Orthorhombic FeIrN4 from first principles

This crystal was built from RuN2 (Pnnm) by making a 2 + 2 superlattice of Ru and Fe (001) planes, then replacing Ru by Ir.

Method
r2SCAN: meta-GGA DFT (our DFT code), gave the structure
HSE06: hybrid DFT (our DFT code), relaxed for itself
PBEsol: plane-wave DFT (our DFT code), relaxed for itself
PET-OMat-S: machine-learned potential, relaxed for itself

Computing times, on virtual CPUs of a shared AMD EPYC server
Method | k-points | One run
r2SCAN (our DFT code) | 8×7×6 | 84 s on 1 CPU
r2SCAN (VASP) | 8×7×6 | not given
PBEsol (our DFT code) | 8×7×6 | 51 s on 1 CPU
r2SCAN (our DFT code, second run) | 8×7×6 | 51 s on 1 CPU
OFR2 (VASP) | 8×7×6 | not given
HSE06 (our DFT code) | 8×7×6 | 2.2 min on 6 CPUs
HSEsol (our DFT code) | 8×7×6 | 2.5 min on 6 CPUs
PET-OMat-S | n/a | under 1 s on 1 CPU
PBEsol+DMFT (w2dynamics) | 10×8×6 | not given
One run is the wall time to compute the 12-atom cell from scratch, at fixed geometry with those k-points, plus any analysis of its bands, orbitals and charges, which differs between methods. DMFT's k-points and times are for primitive cells, which can have fewer atoms, and one run covers its bands and all the iterations of its loop.

The properties listed below are for a state with no moment on Fe. HSE06 tends to make a metal's bands too wide and its moments too large, so a GGA is often nearer to measurement. The density of states is a broadened average over interpolated bands, and can be 20% or more from the value at the Fermi level itself.

Structure
data_FeIrN4
_symmetry_space_group_name_H-M 'P21212'
_symmetry_Int_Tables_number 18
_cell_length_a 3.932
_cell_length_b 4.773
_cell_length_c 5.338
_cell_angle_alpha 90
_cell_angle_beta 90
_cell_angle_gamma 90
loop_
_atom_site_label
_atom_site_fract_x
_atom_site_fract_y
_atom_site_fract_z
N1 0.626 0.0965 0.113
N2 0.1334 0.411 0.3661
Fe1 0 0 0.8898
Ir1 0 0 0.3648

Properties
Property | r2SCAN | HSE06 | PBEsol | PET-OMat-S
Formation energy (eV/atom) | 0.278 | 0.456 | 0.114 | 0.231
Volume per atom (Å³) | 8.35 | 8.21 | 8.20 | 8.52
Bulk modulus (GPa) | n/a | n/a | n/a | 290
Density of states within 0.4 eV of E_F (states/eV per atom) | 0.31 | 0.14 | 0.46 | n/a

It has no band gap in r2SCAN, and the states at the Fermi level are mainly Fe d and N p. It has none in HSE06 or HSEsol either. Dynamical mean-field theory (PBEsol+DMFT in w2dynamics; U = 7.2 eV and J = 0.82 eV on Fe d; a static U of 6 eV on N p) describes the paramagnet at 600 K. Such results depend on U and J, and some true Mott insulators stay metals. The paramagnet is a Fermi liquid. It has a mass enhancement of 1.6 and unscreened d moments of up to 0.7 μB.

Stability
At 0 K, PET-OMat-S finds no imaginary vibration at the zone centre. In r2SCAN it is unstable against its elements.